Relaxed structures: Hf3NbC2Si2

Films of Hf3NbC2Si2 with (11-20) faces were cut to different thicknesses. Each has the bulk's composition, and bare surfaces. The in-plane lattice was held at the bulk's, and all atoms relaxed.

The (11-20) surface of Hf3NbC2Si2 (P3m1), 4.8 Å film, relaxed in r2SCAN:
24
Lattice="13.145 0 0 0 5.6271 0 0 0 16.2086" pbc="T T F"
Hf 1.136 2.745 6.449
Hf 7.572 4.713 6.499
Hf 12.085 4.771 6.46
C 0.036 0.946 6.582
C 6.506 0.96 6.586
Nb 5.438 2.697 6.587
Si 9.848 3.292 6.834
Si 3.356 4.261 6.811
Hf 1.371 0.049 8.104
Nb 5.22 0.079 8.104
Hf 7.913 1.814 8.104
Hf 11.832 1.828 8.104
Si 3.321 2.001 8.104
C 6.518 3.732 8.104
C 0.032 3.754 8.104
Si 9.861 5.497 8.104
Si 9.848 3.292 9.375
Si 3.356 4.261 9.397
C 0.036 0.946 9.626
C 6.506 0.96 9.623
Nb 5.438 2.697 9.621
Hf 7.572 4.713 9.709
Hf 12.085 4.771 9.748
Hf 1.136 2.745 9.759

The (11-20) surface of Hf3NbC2Si2 (P3m1), 4.8 Å film, relaxed in PBEsol:
24
Lattice="13.1555 0 0 0 5.5692 0 0 0 16.2086" pbc="T T F"
Hf 1.158 2.72 6.48
Hf 7.589 4.664 6.515
Hf 12.082 4.711 6.494
C 0.036 0.935 6.582
C 6.507 0.952 6.587
Nb 5.425 2.679 6.601
Si 9.856 3.23 6.84
Si 3.36 4.252 6.814
Hf 1.357 0.039 8.104
Nb 5.251 0.056 8.104
Hf 7.888 1.814 8.104
Hf 11.861 1.815 8.104
Si 3.339 1.962 8.104
C 0.04 3.709 8.104
C 6.513 3.696 8.104
Si 9.858 5.457 8.104
Si 9.856 3.23 9.368
Si 3.36 4.252 9.395
C 0.036 0.935 9.627
C 6.507 0.952 9.622
Nb 5.425 2.679 9.607
Hf 1.158 2.72 9.729
Hf 7.589 4.664 9.694
Hf 12.082 4.711 9.714

The (11-20) surface of Hf3NbC2Si2 (P3m1), 6.4 Å film, relaxed in r2SCAN:
32
Lattice="13.145 0 0 0 5.6271 0 0 0 17.8128" pbc="T T F"
Hf 1.157 2.713 6.443
Hf 12.046 4.789 6.44
Hf 7.61 4.765 6.467
C 0.032 0.938 6.601
C 6.507 0.967 6.644
Nb 5.439 2.689 6.565
Si 9.849 3.463 7.414
Si 3.354 4.036 7.515
Si 9.852 0.121 7.745
Si 3.323 1.731 7.748
C 0.017 3.747 8.024
Hf 1.321 0.029 8.142
Hf 11.86 1.846 8.136
C 6.536 3.765 8.068
Nb 5.265 0.051 8.214
Hf 7.847 1.863 8.168
Nb 5.265 2.865 9.599
Hf 7.847 4.677 9.645
C 6.536 0.951 9.745
Hf 1.321 2.843 9.671
Hf 11.86 4.66 9.677
C 0.017 0.933 9.789
Si 9.852 2.935 10.067
Si 3.323 4.544 10.065
Si 3.354 1.223 10.298
Si 9.849 0.65 10.399
C 0.032 3.752 11.212
C 6.507 3.781 11.168
Nb 5.439 5.502 11.248
Hf 7.61 1.952 11.346
Hf 12.046 1.975 11.373
Hf 1.157 5.527 11.37

The (11-20) surface of Hf3NbC2Si2 (P3m1), 6.4 Å film, relaxed in PBEsol:
32
Lattice="13.1555 0 0 0 5.5692 0 0 0 17.8128" pbc="T T F"
Hf 1.168 2.689 6.468
Hf 7.631 4.708 6.482
Hf 12.042 4.732 6.465
C 0.028 0.927 6.599
C 6.511 0.949 6.647
Nb 5.432 2.663 6.597
Si 9.858 3.413 7.439
Si 3.353 4.032 7.449
Si 9.856 0.138 7.751
Si 3.33 1.712 7.782
C 0.02 3.706 8.033
Hf 1.308 0.027 8.144
Hf 11.882 1.825 8.146
C 6.536 3.725 8.075
Nb 5.292 0.036 8.201
Hf 7.84 1.847 8.177
Nb 5.292 2.82 9.612
Hf 7.84 4.632 9.636
C 6.536 0.94 9.738
Hf 1.308 2.811 9.669
Hf 11.882 4.609 9.667
C 0.02 0.921 9.78
Si 3.33 4.497 10.031
Si 9.856 2.923 10.062
Si 9.858 0.629 10.374
Si 3.353 1.247 10.364
C 0.028 3.711 11.213
C 6.511 3.733 11.166
Nb 5.432 5.447 11.216
Hf 7.631 1.924 11.331
Hf 12.042 1.948 11.348
Hf 1.168 5.473 11.344

The (11-20) surface of Hf3NbC2Si2 (P3m1), 8.0 Å film, relaxed in r2SCAN:
40
Lattice="13.145 0 0 0 5.6271 0 0 0 19.4171" pbc="T T F"
Hf 12.057 4.759 6.419
C 0.024 0.945 6.546
Hf 1.208 2.701 6.47
Hf 7.589 4.733 6.458
C 6.491 0.966 6.601
Nb 5.385 2.694 6.646
Si 9.835 3.326 6.858
Si 3.349 4.211 6.987
Si 9.851 5.574 7.807
Si 3.344 1.9 8.048
Hf 7.884 1.856 8.045
Hf 11.84 1.853 8.026
C -0.001 3.754 8.037
Hf 1.314 0.02 8.07
Nb 5.27 0.035 8.108
C 6.554 3.753 8.097
C 6.58 0.938 9.709
C 13.114 0.946 9.709
Hf 1.264 2.819 9.709
Nb 5.349 2.813 9.709
Si 9.846 2.868 9.709
Si 3.349 4.727 9.709
Hf 7.816 4.697 9.709
Hf 11.877 4.698 9.709
Hf 1.314 0.02 11.347
Nb 5.27 0.035 11.309
C 6.554 3.753 11.32
Si 3.344 1.9 11.37
Hf 7.884 1.856 11.372
Hf 11.84 1.853 11.391
C -0.001 3.754 11.381
Si 9.851 5.574 11.61
Si 3.349 4.211 12.43
Si 9.835 3.326 12.559
C 6.491 0.966 12.816
Nb 5.385 2.694 12.771
C 0.024 0.945 12.871
Hf 1.208 2.701 12.947
Hf 7.589 4.733 12.959
Hf 12.057 4.759 12.998

The (11-20) surface of Hf3NbC2Si2 (P3m1), 8.0 Å film, relaxed in PBEsol:
40
Lattice="13.1555 0 0 0 5.5692 0 0 0 19.4171" pbc="T T F"
Hf 1.218 2.68 6.505
Hf 7.619 4.687 6.495
Hf 12.043 4.708 6.463
C 0.022 0.934 6.557
C 6.492 0.951 6.616
Nb 5.374 2.664 6.677
Si 9.842 3.262 6.908
Si 3.354 4.204 6.989
Si 9.859 5.526 7.87
Hf 11.865 1.835 8.046
C 0.007 3.715 8.043
Hf 1.303 0.018 8.08
Nb 5.291 0.024 8.13
Hf 7.868 1.844 8.067
Si 3.346 1.873 8.072
C 6.551 3.718 8.105
C 6.576 0.932 9.709
C 13.14 0.937 9.709
Hf 1.259 2.793 9.709
Nb 5.363 2.782 9.709
Si 9.858 2.823 9.709
Hf 7.821 4.649 9.709
Hf 11.899 4.645 9.709
Si 3.352 4.677 9.709
Hf 1.303 0.018 11.337
Nb 5.291 0.024 11.287
Hf 7.868 1.844 11.35
Si 3.346 1.873 11.345
C 6.551 3.718 11.312
Hf 11.865 1.835 11.371
C 0.007 3.715 11.375
Si 9.859 5.526 11.547
Si 3.354 4.204 12.428
Si 9.842 3.262 12.509
Nb 5.374 2.664 12.74
C 6.492 0.951 12.801
C 0.022 0.934 12.86
Hf 1.218 2.68 12.912
Hf 7.619 4.687 12.922
Hf 12.043 4.708 12.954
